Relaxed structures: NaAuBaTeSe

A uniaxial stress strained NaAuBaTeSe along [010]. Positive strain is tensile. Indices refer to the conventional cell of the ordered crystal (P2). The atoms and the rest of the lattice relaxed, so that the only stress is the imposed one.

NaAuBaTeSe (P2), -0.8% uniaxial strain along [010], relaxed in r2SCAN:
{"group": "P2", "cell": {"a": 7.731, "b": 5.139, "c": 8.626, "beta": 105.82}, "sites": [["Au", "2e", 0.0329, 0.9874, 0.7383], ["Ba", "1c", 0.5, 0.1931, 0], ["Ba", "1d", 0.5, 0.7841, 0.5], ["Na", "1a", 0, 0.6135, 0], ["Na", "1b", 0, 0.4792, 0.5], ["Se", "2e", 0.2911, 0.6991, 0.7799], ["Te", "2e", 0.2434, 0.2785, 0.2754]]}

NaAuBaTeSe (P2), -0.8% uniaxial strain along [010], relaxed in PBEsol:
{"group": "P2", "cell": {"a": 7.536, "b": 5.076, "c": 8.614, "beta": 105.94}, "sites": [["Au", "2e", 0.0334, 0.9865, 0.7361], ["Ba", "1c", 0.5, 0.1884, 0], ["Ba", "1d", 0.5, 0.79, 0.5], ["Na", "1a", 0, 0.6171, 0], ["Na", "1b", 0, 0.4766, 0.5], ["Se", "2e", 0.2965, 0.6941, 0.7803], ["Te", "2e", 0.2466, 0.2833, 0.2752]]}

NaAuBaTeSe (P2), -1.6% uniaxial strain along [010], relaxed in r2SCAN:
{"group": "P2", "cell": {"a": 7.755, "b": 5.098, "c": 8.65, "beta": 105.72}, "sites": [["Au", "2e", 0.0335, 0.9878, 0.7387], ["Ba", "1c", 0.5, 0.1928, 0], ["Ba", "1d", 0.5, 0.784, 0.5], ["Na", "1a", 0, 0.6141, 0], ["Na", "1b", 0, 0.4794, 0.5], ["Se", "2e", 0.2912, 0.6983, 0.7789], ["Te", "2e", 0.243, 0.2787, 0.2744]]}

NaAuBaTeSe (P2), -1.6% uniaxial strain along [010], relaxed in PBEsol:
{"group": "P2", "cell": {"a": 7.559, "b": 5.035, "c": 8.637, "beta": 105.76}, "sites": [["Au", "2e", 0.0341, 0.9871, 0.7368], ["Ba", "1c", 0.5, 0.1877, 0], ["Ba", "1d", 0.5, 0.7902, 0.5], ["Na", "1a", 0, 0.6169, 0], ["Na", "1b", 0, 0.4772, 0.5], ["Se", "2e", 0.2964, 0.693, 0.7795], ["Te", "2e", 0.2462, 0.2838, 0.2744]]}

NaAuBaTeSe (P2), -2.4% uniaxial strain along [010], relaxed in r2SCAN:
{"group": "P2", "cell": {"a": 7.78, "b": 5.056, "c": 8.674, "beta": 105.64}, "sites": [["Au", "2e", 0.0341, 0.9883, 0.7391], ["Ba", "1c", 0.5, 0.1925, 0], ["Ba", "1d", 0.5, 0.7839, 0.5], ["Na", "1a", 0, 0.6147, 0], ["Na", "1b", 0, 0.4796, 0.5], ["Se", "2e", 0.2913, 0.6975, 0.7779], ["Te", "2e", 0.2425, 0.2788, 0.2733]]}

NaAuBaTeSe (P2), -2.4% uniaxial strain along [010], relaxed in PBEsol:
{"group": "P2", "cell": {"a": 7.582, "b": 4.994, "c": 8.659, "beta": 105.58}, "sites": [["Au", "2e", 0.0348, 0.9879, 0.7376], ["Ba", "1c", 0.5, 0.187, 0], ["Ba", "1d", 0.5, 0.7904, 0.5], ["Na", "1a", 0, 0.6164, 0], ["Na", "1b", 0, 0.4779, 0.5], ["Se", "2e", 0.2962, 0.6918, 0.7787], ["Te", "2e", 0.2459, 0.2844, 0.2736]]}

NaAuBaTeSe (P2), -2.4% uniaxial strain along [010], other dimensions held, relaxed in r2SCAN:
{"group": "P2", "cell": {"a": 7.706, "b": 5.056, "c": 8.601, "beta": 105.9}, "sites": [["Au", "2e", 0.0339, 0.9879, 0.7365], ["Ba", "1c", 0.5, 0.1896, 0], ["Ba", "1d", 0.5, 0.7865, 0.5], ["Na", "1a", 0, 0.6205, 0], ["Na", "1b", 0, 0.4778, 0.5], ["Se", "2e", 0.2918, 0.6933, 0.7781], ["Te", "2e", 0.2425, 0.2816, 0.2729]]}

NaAuBaTeSe (P2), -2.4% uniaxial strain along [010], other dimensions held, relaxed in PBEsol:
{"group": "P2", "cell": {"a": 7.513, "b": 4.994, "c": 8.59, "beta": 106.08}, "sites": [["Au", "2e", 0.0347, 0.9869, 0.7342], ["Ba", "1c", 0.5, 0.1842, 0], ["Ba", "1d", 0.5, 0.7929, 0.5], ["Na", "1a", 0, 0.6258, 0], ["Na", "1b", 0, 0.4752, 0.5], ["Se", "2e", 0.2972, 0.6875, 0.7783], ["Te", "2e", 0.2453, 0.2866, 0.2724]]}
